Relaxed structures: Cu2ZnSiS4

In Cu2ZnSiS4, one Zn atom in 4 was replaced by Ga, In or Au. All runs used one cell of 32 atoms, in which the atoms and the lattice relaxed.

Ga substituting for Zn in Cu2ZnSiS4 (I-42m), 1 in 4, spin-polarized, relaxed in r2SCAN:
{"group": "I-4m2", "cell": {"a": 7.476, "c": 20.735}, "sites": [["Cu", "16j", 0.2474, 0.2502, 0.6253], ["Ga", "2a", 0, 0, 0], ["S", "8i", 0, 0.2319, 0.3111], ["S", "8i", 0, 0.2334, 0.8117], ["S", "8i", 0, 0.268, 0.5607], ["S", "8i", 0, 0.2737, 0.064], ["Si", "4e", 0, 0, 0.2495], ["Si", "4f", 0, 0.5, 0.0014], ["Zn", "2b", 0, 0, 0.5], ["Zn", "2c", 0, 0.5, 0.25], ["Zn", "2d", 0, 0.5, 0.75]]}

Ga substituting for Zn in Cu2ZnSiS4 (I-42m), 1 in 4, spin-polarized, relaxed in PBEsol:
{"group": "I-4m2", "cell": {"a": 7.438, "c": 20.525}, "sites": [["Cu", "16j", 0.2476, 0.2504, 0.6253], ["Ga", "2a", 0, 0, 0], ["S", "8i", 0, 0.2337, 0.3121], ["S", "8i", 0, 0.235, 0.8125], ["S", "8i", 0, 0.2663, 0.5616], ["S", "8i", 0, 0.272, 0.0648], ["Si", "4e", 0, 0, 0.2496], ["Si", "4f", 0, 0.5, 0.0013], ["Zn", "2b", 0, 0, 0.5], ["Zn", "2c", 0, 0.5, 0.25], ["Zn", "2d", 0, 0.5, 0.75]]}

In substituting for Zn in Cu2ZnSiS4 (I-42m), 1 in 4, spin-polarized, relaxed in r2SCAN:
{"group": "I-4m2", "cell": {"a": 7.538, "c": 20.713}, "sites": [["Cu", "16j", 0.2412, 0.2489, 0.6265], ["In", "2a", 0, 0, 0], ["S", "8i", 0, 0.2293, 0.3097], ["S", "8i", 0, 0.2346, 0.8123], ["S", "8i", 0, 0.2695, 0.5595], ["S", "8i", 0, 0.2861, 0.07], ["Si", "4e", 0, 0, 0.248], ["Si", "4f", 0, 0.5, 0.0035], ["Zn", "2b", 0, 0, 0.5], ["Zn", "2c", 0, 0.5, 0.25], ["Zn", "2d", 0, 0.5, 0.75]]}

In substituting for Zn in Cu2ZnSiS4 (I-42m), 1 in 4, spin-polarized, relaxed in PBEsol:
{"group": "I-4m2", "cell": {"a": 7.492, "c": 20.529}, "sites": [["Cu", "16j", 0.2414, 0.2491, 0.6266], ["In", "2a", 0, 0, 0], ["S", "8i", 0, 0.2311, 0.3106], ["S", "8i", 0, 0.2364, 0.8131], ["S", "8i", 0, 0.2676, 0.5605], ["S", "8i", 0, 0.2846, 0.0707], ["Si", "4e", 0, 0, 0.248], ["Si", "4f", 0, 0.5, 0.0032], ["Zn", "2b", 0, 0, 0.5], ["Zn", "2c", 0, 0.5, 0.25], ["Zn", "2d", 0, 0.5, 0.75]]}

Au substituting for Zn in Cu2ZnSiS4 (I-42m), 1 in 4, relaxed in r2SCAN:
{"group": "I-4m2", "cell": {"a": 7.456, "c": 20.817}, "sites": [["Au", "2a", 0, 0, 0], ["Cu", "16j", 0.2482, 0.2486, 0.3751], ["S", "8i", 0, 0.2314, 0.3106], ["S", "8i", 0, 0.2341, 0.8122], ["S", "8i", 0, 0.2676, 0.5607], ["S", "8i", 0, 0.2754, 0.0645], ["Si", "4e", 0, 0, 0.2487], ["Si", "4f", 0, 0.5, 0.0019], ["Zn", "2b", 0, 0, 0.5], ["Zn", "2c", 0, 0.5, 0.25], ["Zn", "2d", 0, 0.5, 0.75]]}

Au substituting for Zn in Cu2ZnSiS4 (I-42m), 1 in 4, relaxed in PBEsol:
{"group": "I-4m2", "cell": {"a": 7.401, "c": 20.675}, "sites": [["Au", "2a", 0, 0, 0], ["Cu", "16j", 0.2481, 0.2483, 0.6252], ["S", "8i", 0, 0.233, 0.3114], ["S", "8i", 0, 0.2361, 0.8131], ["S", "8i", 0, 0.2659, 0.5614], ["S", "8i", 0, 0.2726, 0.0653], ["Si", "4e", 0, 0, 0.2486], ["Si", "4f", 0, 0.5, 0.002], ["Zn", "2b", 0, 0, 0.5], ["Zn", "2c", 0, 0.5, 0.25], ["Zn", "2d", 0, 0.5, 0.75]]}
